Relaxed structures: InGaAl2P4

In InGaAl2P4, one Al atom in 8 (site 1 of 2) was replaced by Cd or Pb. All runs used one cell of 32 atoms, in which the atoms and the lattice relaxed.

Cd substituting for Al (site 1 of 2) in InGaAl2P4 (R3m), 1 in 8, spin-polarized, relaxed in PBEsol:
{"group": "R3m", "cell": {"a": 7.871, "c": 38.934}, "sites": [["Al", "3a", 0, 0, 0.4977], ["Al", "9b", 0.0012, 0.5006, 0.0031], ["Al", "9b", 0.1669, 0.3339, 0.8305], ["Cd", "3a", 0, 0, 0.003], ["Ga", "3a", 0, 0, 0.75], ["Ga", "9b", 0.1685, 0.337, 0.0835], ["In", "3a", 0, 0, 0.2493], ["In", "9b", 0.0007, 0.5003, 0.2481], ["P", "3a", 0, 0, 0.1838], ["P", "3a", 0, 0, 0.4377], ["P", "3a", 0, 0, 0.689], ["P", "3a", 0, 0, 0.9395], ["P", "9b", 0.0005, 0.5002, 0.183], ["P", "9b", 0.1669, 0.3339, 0.7696], ["P", "9b", 0.1673, 0.3346, 0.2754], ["P", "9b", 0.1734, 0.3469, 0.0235]]}

Pb substituting for Al (site 1 of 2) in InGaAl2P4 (R3m), 1 in 8, relaxed in PBEsol:
{"group": "R3m", "cell": {"a": 7.934, "c": 38.889}, "sites": [["Al", "3a", 0, 0, 0.502], ["Al", "9b", 0.0003, 0.5001, 0.5025], ["Al", "9b", 0.0021, 0.5011, 0.9977], ["Ga", "3a", 0, 0, 0.2497], ["Ga", "9b", 0.0038, 0.5019, 0.2485], ["In", "3a", 0, 0, 0.7505], ["In", "9b", 0.1698, 0.3396, 0.0852], ["P", "3a", 0, 0, 0.0644], ["P", "3a", 0, 0, 0.3112], ["P", "3a", 0, 0, 0.562], ["P", "3a", 0, 0, 0.8164], ["P", "9b", 0.0001, 0.5, 0.5637], ["P", "9b", 0.0002, 0.5001, 0.0584], ["P", "9b", 0.0322, 0.5161, 0.309], ["P", "9b", 0.1671, 0.3342, 0.1506], ["Pb", "3a", 0, 0, 0.9967]]}
